Relaxed structures: NaNbO3

In NaNbO3, every Na atom was replaced by Li, K or Ag. Each began in the structure of NaNbO3, and the atoms and the lattice relaxed within its symmetry.

NaNbO3 (Pm-3m), unstable to distortion according to a learned potential, relaxed in r2SCAN (VASP):
{"group": "Pm-3m", "cell": {"a": 3.946}, "sites": [["Na", "1a", 0, 0, 0], ["Nb", "1b", 0.5, 0.5, 0.5], ["O", "3c", 0, 0.5, 0.5]]}

NaNbO3 (Pm-3m), unstable to distortion according to a learned potential, relaxed in BLYP (SIESTA):
{"group": "Pm-3m", "cell": {"a": 4.012}, "sites": [["Na", "1a", 0, 0, 0], ["Nb", "1b", 0.5, 0.5, 0.5], ["O", "3c", 0, 0.5, 0.5]]}

LiNbO3 (Pm-3m), unstable to distortion according to a learned potential, relaxed in r2SCAN (VASP):
{"group": "Pm-3m", "cell": {"a": 3.931}, "sites": [["Li", "1a", 0, 0, 0], ["Nb", "1b", 0.5, 0.5, 0.5], ["O", "3c", 0, 0.5, 0.5]]}

LiNbO3 (Pm-3m), unstable to distortion according to a learned potential, relaxed in BLYP (SIESTA):
{"group": "Pm-3m", "cell": {"a": 3.991}, "sites": [["Li", "1a", 0, 0, 0], ["Nb", "1b", 0.5, 0.5, 0.5], ["O", "3c", 0, 0.5, 0.5]]}

KNbO3 (Pm-3m), unstable to distortion according to a learned potential, relaxed in BLYP (SIESTA):
{"group": "Pm-3m", "cell": {"a": 4.066}, "sites": [["K", "1a", 0, 0, 0], ["Nb", "1b", 0.5, 0.5, 0.5], ["O", "3c", 0, 0.5, 0.5]]}

AgNbO3 (Pm-3m), unstable to distortion according to a learned potential, relaxed in r2SCAN (VASP):
{"group": "Pm-3m", "cell": {"a": 3.961}, "sites": [["Ag", "1a", 0, 0, 0], ["Nb", "1b", 0.5, 0.5, 0.5], ["O", "3c", 0, 0.5, 0.5]]}

AgNbO3 (Pm-3m), unstable to distortion according to a learned potential, relaxed in PBE (VASP):
{"group": "Pm-3m", "cell": {"a": 3.99}, "sites": [["Ag", "1a", 0, 0, 0], ["Nb", "1b", 0.5, 0.5, 0.5], ["O", "3c", 0, 0.5, 0.5]]}

AgNbO3 (Pm-3m), unstable to distortion according to a learned potential, relaxed in BLYP (SIESTA):
{"group": "Pm-3m", "cell": {"a": 4.031}, "sites": [["Ag", "1a", 0, 0, 0], ["Nb", "1b", 0.5, 0.5, 0.5], ["O", "3c", 0, 0.5, 0.5]]}

AgNbO3 (Pm-3m), held on the lattice of NaNbO3, relaxed in r2SCAN (VASP):
{"group": "Pm-3m", "cell": {"a": 3.946}, "sites": [["Ag", "1a", 0, 0, 0], ["Nb", "1b", 0.5, 0.5, 0.5], ["O", "3c", 0, 0.5, 0.5]]}

AgNbO3 (Pm-3m), held on the lattice of NaNbO3, relaxed in PBE (VASP):
{"group": "Pm-3m", "cell": {"a": 3.974}, "sites": [["Ag", "1a", 0, 0, 0], ["Nb", "1b", 0.5, 0.5, 0.5], ["O", "3c", 0, 0.5, 0.5]]}

AgNbO3 (Pm-3m), held on the lattice of NaNbO3, relaxed in BLYP (SIESTA):
{"group": "Pm-3m", "cell": {"a": 4.012}, "sites": [["Ag", "1a", 0, 0, 0], ["Nb", "1b", 0.5, 0.5, 0.5], ["O", "3c", 0, 0.5, 0.5]]}
